Computed properties of NbFeIr2 (P4/mmm)

The starting structure is a calculated one from the Alexandria database (agm001204986).

Method
Our DFT code relaxed the cell in PBEsol, with our DFT code's soft PAW datasets, plane waves to 420 eV, Gaussian smearing of 0.1 eV. That geometry also served for r2SCAN+SOC (VASP). A copy was also relaxed with the hybrid HSE06 (our DFT code) and the machine-learned potential MACE-MPA-0.

Computing times, on virtual CPUs of a shared AMD EPYC server
Method | k-points | One run
PBEsol (our DFT code) | 10×10×11 | 38 s on 1 CPU
r2SCAN+SOC (VASP) | 10×10×11 | not given
mTASK (VASP) | 10×10×11 | not given
r2SCAN (VASP) | 10×10×11 | not given
HSE06 (our DFT code) | 8×8×9 | 43 s on 6 CPUs
MACE-MPA-0 | n/a | under 1 s on 1 CPU
PBEsol+DMFT (w2dynamics) | 16×16×16 | not given
One run is the wall time to compute the 4-atom cell from scratch, at fixed geometry with those k-points, plus any analysis of its bands, orbitals and charges, which differs between methods. DMFT's k-points and times are for primitive cells, which can have fewer atoms, and one run covers its bands and all the iterations of its loop.

HSE06 tends to make a metal's bands too wide and its moments too large, so a GGA is often nearer to measurement. The density of states is a broadened average over interpolated bands, and can be 20% or more from the value at the Fermi level itself. Bulk NbFeIr2 was computed with parallel spins. At its relaxed geometry under PBEsol, one antiparallel start ends within 15 meV per magnetic atom, so the true order is left open.

Structure
The crystal is tetragonal (P4/mmm). Its primitive cell in POSCAR format:
NbFeIr2
1.0
3.8299 0 0
0 3.8299 0
0 0 3.7715
Fe Nb Ir
1 1 2
Direct
0.5 0.5 0
0 0 0
0 0.5 0.5
0.5 0 0.5

Properties
Property | Method and value
Formation energy (eV/atom) | PBEsol gives −0.437, MACE-MPA-0 gives −0.395
Spin moment per atom (μB) | PBEsol gives 0.24, HSE06 gives 0.71, r2SCAN+SOC gives 0.51
Volume per atom (Å³) | PBEsol gives 13.83, MACE-MPA-0 gives 14.47
Bulk modulus (GPa) | PBEsol gives 289, MACE-MPA-0 gives 278
Density of states at E_F (states/eV per atom) | PBEsol gives 0.73, HSE06 gives 0.25, r2SCAN+SOC gives 0.74
Shear modulus (GPa) | PBEsol gives 174, MACE-MPA-0 gives 142

It has no band gap in PBEsol, and the states at the Fermi level are mainly Fe d and Ir d. It has none in HSE06 either. RPA@PBEsol in the program VASP has no result, as its orbitals don't keep the cell's spin state. Dynamical mean-field theory (PBEsol+DMFT in w2dynamics; U = 6.6 eV and J = 0.82 eV on Fe d; U = 3 eV and J = 0.48 eV on Nb d) describes the paramagnet at 600 K. Such results depend on U and J. The paramagnet is a Fermi liquid. It has a mass enhancement of 1.7 and unscreened d moments of up to 0.9 μB.

Stability
At 0 K, PBEsol finds no imaginary vibration at the zone centre.